Relaxed structures: Y2NiZn7

One point defect at a time was put into Y2NiZn7: Ni-on-Zn antisite (site 1 of 5); Zn vacancy (site 5 of 5). The perfect cell has 30 atoms. Its lattice was held, and the atoms relaxed.

A neutral Ni-on-Zn antisite (site 1 of 5) in Y2NiZn7 (P-4m2), 30-atom cell, relaxed in r2SCAN:
{"group": "C222", "cell": {"a": 5.765, "b": 17.296, "c": 10.356}, "sites": [["Ni", "2a", 0, 0, 0], ["Ni", "2b", 0, 0.5, 0], ["Ni", "4g", 0, 0.3265, 0], ["Y", "4k", 0.25, 0.25, 0.2513], ["Y", "8l", 0.248, 0.4182, 0.7691], ["Zn", "2c", 0, 0.5, 0.5], ["Zn", "2d", 0, 0, 0.5], ["Zn", "4g", 0, 0.1747, 0], ["Zn", "4h", 0, 0.16, 0.5], ["Zn", "4h", 0, 0.3401, 0.5], ["Zn", "4k", 0.25, 0.25, 0.6264], ["Zn", "4k", 0.25, 0.25, 0.8591], ["Zn", "8l", 0.2435, 0.4149, 0.1176], ["Zn", "8l", 0.2491, 0.0812, 0.3536]]}

A neutral Ni-on-Zn antisite (site 1 of 5) in Y2NiZn7 (P-4m2), 30-atom cell, relaxed in PBEsol:
{"group": "C222", "cell": {"a": 5.702, "b": 17.107, "c": 10.356}, "sites": [["Ni", "2a", 0, 0, 0], ["Ni", "2b", 0, 0.5, 0], ["Ni", "4g", 0, 0.3332, 0], ["Y", "4k", 0.25, 0.25, 0.2393], ["Y", "8l", 0.2486, 0.418, 0.7644], ["Zn", "2c", 0, 0.5, 0.5], ["Zn", "2d", 0, 0, 0.5], ["Zn", "4g", 0, 0.1673, 0], ["Zn", "4h", 0, 0.1657, 0.5], ["Zn", "4h", 0, 0.3344, 0.5], ["Zn", "4k", 0.25, 0.25, 0.6392], ["Zn", "4k", 0.25, 0.25, 0.87], ["Zn", "8l", 0.2443, 0.4182, 0.1253], ["Zn", "8l", 0.2494, 0.0832, 0.3579]]}

A neutral Ni-on-Zn antisite (site 1 of 5) in Y2NiZn7 (P-4m2), 30-atom cell, relaxed in r2SCAN+rVV10:
{"group": "C222", "cell": {"a": 5.74, "b": 17.221, "c": 10.314}, "sites": [["Ni", "2a", 0, 0, 0], ["Ni", "2b", 0, 0.5, 0], ["Ni", "4g", 0, 0.3265, 0], ["Y", "4k", 0.25, 0.25, 0.2516], ["Y", "8l", 0.2482, 0.4181, 0.7685], ["Zn", "2c", 0, 0.5, 0.5], ["Zn", "2d", 0, 0, 0.5], ["Zn", "4g", 0, 0.1746, 0], ["Zn", "4h", 0, 0.16, 0.5], ["Zn", "4h", 0, 0.3401, 0.5], ["Zn", "4k", 0.25, 0.25, 0.6263], ["Zn", "4k", 0.25, 0.25, 0.8588], ["Zn", "8l", 0.2436, 0.4149, 0.118], ["Zn", "8l", 0.2491, 0.0811, 0.3537]]}

A neutral Zn vacancy (site 5 of 5) in Y2NiZn7 (P-4m2), 30-atom cell, relaxed in r2SCAN:
29
Lattice="4.0767 -4.0767 0 4.0767 8.1534 0 0 0 10.3558" pbc="T T T"
Ni 4.077 0 0.059
Zn 6.115 4.077 1.151
Zn 2.065 -0.103 1.286
Zn 6.088 0.103 1.286
Y 4.111 -2.044 2.463
Y 4.043 2.044 2.463
Y 4.077 6.115 2.57
Zn 2.034 -0.023 3.748
Zn 6.119 0.023 3.748
Zn 6.115 4.077 3.682
Zn 4.077 0 5.199
Zn 2.038 2.038 5.196
Zn 6.183 2.061 5.231
Zn 4.098 4.134 5.239
Zn 6.047 6.092 5.231
Zn 4.055 8.096 5.239
Zn 4.045 -2.041 6.665
Zn 4.109 2.041 6.665
Zn 4.077 6.115 6.915
Y 6.115 4.077 7.836
Y 2.042 0.072 7.852
Y 2.035 4.005 7.852
Zn 3.865 -2.018 9.156
Zn 4.289 2.018 9.156
Zn 6.771 2.065 10.064
Zn 5.459 6.088 10.064
Ni 0.076 0.005 10.339
Zn 2.038 2.038 10.333
Ni 4.001 4.071 10.339

A neutral Zn vacancy (site 5 of 5) in Y2NiZn7 (P-4m2), 30-atom cell, relaxed in PBEsol:
29
Lattice="4.0323 -4.0323 0 4.0323 8.0645 0 0 0 10.3562" pbc="T T T"
Ni 4.032 0 0.067
Zn 6.048 4.032 1.175
Zn 2.028 -0.104 1.295
Zn 6.037 0.104 1.295
Y 4.065 -2.016 2.435
Y 3.999 2.016 2.435
Y 4.032 6.048 2.553
Zn 2.005 -0.021 3.736
Zn 6.048 4.032 3.679
Zn 2.027 4.054 3.736
Zn 4.032 0 5.188
Zn 2.016 2.016 5.197
Zn 6.137 2.036 5.243
Zn 5.96 6.028 5.243
Zn 4.055 4.104 5.253
Zn 4.009 7.993 5.253
Zn 3.992 -2.017 6.665
Zn 4.072 2.017 6.665
Zn 4.032 6.048 6.989
Y 2.017 0.088 7.866
Y 2.015 3.944 7.866
Y 6.048 4.032 7.858
Zn 3.824 -1.98 9.129
Zn 4.241 1.98 9.129
Zn 6.673 2.038 10.06
Zn 5.423 6.026 10.06
Ni 0.064 0.014 10.316
Zn 2.016 2.016 10.328
Ni 3.968 4.019 10.316

A neutral Zn vacancy (site 5 of 5) in Y2NiZn7 (P-4m2), 30-atom cell, relaxed in r2SCAN+rVV10:
29
Lattice="4.059 -4.059 0 4.059 8.118 0 0 0 10.3137" pbc="T T T"
Ni 4.059 0 0.058
Zn 6.089 4.059 1.149
Zn 2.054 -0.104 1.282
Zn 6.064 0.104 1.282
Y 4.092 -2.036 2.455
Y 4.027 2.036 2.455
Y 4.059 6.089 2.557
Zn 2.024 -0.024 3.733
Zn 6.094 0.024 3.733
Zn 6.089 4.059 3.669
Zn 4.059 0 5.174
Zn 2.03 2.029 5.173
Zn 6.164 2.051 5.216
Zn 4.08 4.123 5.223
Zn 6.013 6.067 5.216
Zn 4.038 8.054 5.223
Zn 4.025 -2.033 6.633
Zn 4.093 2.033 6.633
Zn 4.059 6.089 6.914
Y 2.034 0.077 7.817
Y 2.025 3.982 7.817
Y 6.089 4.059 7.807
Zn 3.849 -2.005 9.113
Zn 4.27 2.005 9.113
Zn 6.738 2.055 10.019
Zn 5.439 6.063 10.019
Ni 0.073 0.008 10.289
Zn 2.03 2.029 10.29
Ni 3.986 4.051 10.289
